Relaxed structures: VNi2Te6

Hydrostatic pressure was applied to VNi2Te6. The atoms and the lattice relaxed at each pressure.

VNi2Te6 (C2/m), spin-polarized, unstable to distortion according to a learned potential, relaxed in r2SCAN+D3(BJ):
{"group": "C2/m", "cell": {"a": 12.382, "b": 3.74, "c": 10.72, "beta": 114.98}, "sites": [["Ni", "4i", 0.1651, 0.5, 0.3342], ["Te", "4i", 0.0081, 0, 0.2592], ["Te", "4i", 0.1753, 0.5, 0.0973], ["Te", "4i", 0.1841, 0.5, 0.5809], ["V", "2a", 0, 0, 0]]}

VNi2Te6 (C2/m), at 1.5 GPa, spin-polarized, relaxed in rVV10:
{"group": "C2/m", "cell": {"a": 12.32, "b": 3.762, "c": 10.73, "beta": 114.47}, "sites": [["Ni", "4i", 0.1651, 0.5, 0.3332], ["Te", "4i", 0.0031, 0, 0.257], ["Te", "4i", 0.1757, 0.5, 0.0931], ["Te", "4i", 0.1784, 0.5, 0.5816], ["V", "2a", 0, 0, 0]]}

VNi2Te6 (C2/m), at 1.5 GPa, spin-polarized, relaxed in r2SCAN+D3(BJ):
{"group": "C2/m", "cell": {"a": 12.145, "b": 3.713, "c": 10.588, "beta": 114.57}, "sites": [["Ni", "4i", 0.1649, 0.5, 0.3339], ["Te", "4i", 0.0055, 0, 0.2596], ["Te", "4i", 0.1773, 0.5, 0.0966], ["Te", "4i", 0.1815, 0.5, 0.5815], ["V", "2a", 0, 0, 0]]}

VNi2Te6 (C2/m), at 3 GPa, spin-polarized, relaxed in rVV10:
{"group": "C2/m", "cell": {"a": 12.182, "b": 3.728, "c": 10.614, "beta": 114.44}, "sites": [["Ni", "4i", 0.165, 0.5, 0.3325], ["Te", "4i", 0.001, 0, 0.2573], ["Te", "4i", 0.1759, 0.5, 0.5817], ["Te", "4i", 0.177, 0.5, 0.092], ["V", "2a", 0, 0, 0]]}

VNi2Te6 (C2/m), at 3 GPa, spin-polarized, relaxed in r2SCAN+D3(BJ):
{"group": "C2/m", "cell": {"a": 11.979, "b": 3.684, "c": 10.487, "beta": 114.35}, "sites": [["Ni", "4i", 0.1649, 0.5, 0.3336], ["Te", "4i", 0.0036, 0, 0.2598], ["Te", "4i", 0.179, 0.5, 0.0959], ["Te", "4i", 0.1792, 0.5, 0.5818], ["V", "2a", 0, 0, 0]]}

VNi2Te6 (C2/m), at 6 GPa, spin-polarized, relaxed in rVV10:
{"group": "C2/m", "cell": {"a": 12.024, "b": 3.664, "c": 10.413, "beta": 114.72}, "sites": [["Ni", "4i", 0.1645, 0.5, 0.3303], ["Te", "4i", 0.0027, 0, 0.7421], ["Te", "4i", 0.1722, 0.5, 0.5816], ["Te", "4i", 0.1786, 0.5, 0.0891], ["V", "2a", 0, 0, 0]]}

VNi2Te6 (C2/m), at 6 GPa, spin-polarized, relaxed in r2SCAN+D3(BJ):
{"group": "C2/m", "cell": {"a": 11.764, "b": 3.633, "c": 10.313, "beta": 114.32}, "sites": [["Ni", "4i", 0.1646, 0.5, 0.3325], ["Te", "4i", 0.0002, 0, 0.2601], ["Te", "4i", 0.1756, 0.5, 0.5821], ["Te", "4i", 0.181, 0.5, 0.0942], ["V", "2a", 0, 0, 0]]}
